Relaxed structures: TiVSi4

Films of TiVSi4 with (010) faces were cut to different thicknesses. Each has the bulk's composition, and bare surfaces. Indices refer to the conventional cell of the ordered crystal (Amm2). The in-plane lattice was held at the bulk's, and all atoms relaxed.

The (010) surface of TiVSi4 (Amm2), 3.5 Å film, relaxed in PBEsol:
12
Lattice="3.5507 0 0 0 13.0099 0 0 0 14.7257" pbc="T T F"
Si 1.775 12.343 6.006
Si 3.55 1.052 6.205
Si 3.55 9.437 6.412
Ti 1.775 7.537 6.646
Si 1.774 3.429 6.812
V 3.55 5.231 7.194
V 3.55 11.736 7.532
Si 1.775 9.934 7.913
Ti 1.774 1.032 8.08
Si 3.55 2.932 8.314
Si 3.55 7.557 8.52
Si 1.774 5.839 8.72

The (010) surface of TiVSi4 (Amm2), 5.2 Å film, relaxed in PBEsol:
18
Lattice="3.5507 0 0 0 13.0099 0 0 0 16.4513" pbc="T T F"
Si 3.55 0.738 6.324
Si 1.774 12.107 6.378
Si 1.774 3.298 6.494
Si 3.55 9.89 6.471
Ti 1.774 7.877 6.557
V 3.55 5.13 6.732
Ti 1.774 1.187 8.226
Si 3.55 3.152 8.226
Si 1.774 5.707 8.226
Si 3.55 7.362 8.226
Si 1.774 9.88 8.226
V 3.55 11.723 8.226
V 3.55 5.13 9.719
Ti 1.774 7.877 9.894
Si 1.774 3.298 9.957
Si 3.55 9.89 9.981
Si 3.55 0.738 10.128
Si 1.774 12.107 10.074

The (010) surface of TiVSi4 (Amm2), 6.9 Å film, relaxed in PBEsol:
24
Lattice="3.5507 0 0 0 13.0099 0 0 0 18.177" pbc="T T F"
Si 3.549 0.619 6.305
Si 1.774 3.433 6.436
Si 1.774 12.045 6.358
Si 3.549 9.836 6.527
Ti 1.774 7.84 6.596
V 3.549 5.235 6.719
Ti 1.774 1.278 8.147
Si 3.549 3.251 8.13
Si 1.774 9.814 8.246
Si 1.774 5.691 8.251
Si 3.549 7.328 8.261
V 3.549 11.69 8.3
Si 3.549 0.824 9.916
Si 1.774 3.309 9.931
V 3.549 5.185 9.877
Si 1.774 12.196 9.926
Ti 1.774 7.783 10.03
Si 3.549 9.756 10.047
V 3.549 11.74 11.458
Ti 1.774 1.335 11.581
Si 3.549 3.331 11.65
Si 1.774 9.938 11.741
Si 1.774 5.54 11.819
Si 3.549 7.124 11.872
